Crystal record: FeCo5Pt6 (Cmmm)

The starting structure is that of CoPt (P4/mmm), with 1/6 of the Co replaced by Fe in one ordered arrangement.

Method
We optimised the atoms and lattice with plane-wave PBE in VASP, keeping the symmetry. For comparison we relaxed it with the machine-learned potential MACE-MPA-0.

Computing times, on virtual CPUs of a shared server
Method | k-points | One run
PBE (VASP) | 11×6×6 | 3.1 min on 16 CPUs
MACE-MPA-0 | n/a | under 1 s on 1 CPU
One run is the wall time to compute the 12-atom cell from scratch, at fixed geometry with those k-points, plus any analysis of its bands, orbitals and charges, which differs between methods.

The density of states is a broadened average over interpolated bands, and can be 20% or more from the value at the Fermi level itself. The spins were started parallel, and another order may lie lower. The k-mesh alone can make changes of about 3% in the density of states, so its trend here is hardly resolved.

Structure
The crystal is orthorhombic (Cmmm). Its primitive cell in extended XYZ format, in Å:
12
Lattice="0 0 -2.693 1.2646 -5.2491 0 -10.2615 -5.2491 0" pbc="T T T"
Fe 0.632 -2.625 0
Co -2.384 -6.128 0
Co -2.999 -3.499 0
Co -5.998 -6.999 0
Co 0 0 0
Co -6.613 -4.37 0
Pt -0.878 -4.383 -1.347
Pt -1.513 -1.747 -1.347
Pt -8.119 -6.116 -1.347
Pt -4.498 -5.249 -1.347
Pt -7.484 -8.751 -1.347
Pt -5.131 -2.625 -1.347

Properties
Property | PBE | MACE-MPA-0
Formation energy (eV/atom) | −0.113 | −0.114
Spin moment per atom (μB) | 1.22 | n/a
Volume per atom (Å³) | 13.58 | 13.63
Bulk modulus (GPa) | n/a | 230
Density of states within 0.4 eV of E_F (states/eV per atom) | 1.13 | n/a

It has no band gap in PBE, and the states at the Fermi level are mainly Co d and Pt d.

Stability
At 0 K, MACE-MPA-0 finds no imaginary vibration at the zone centre.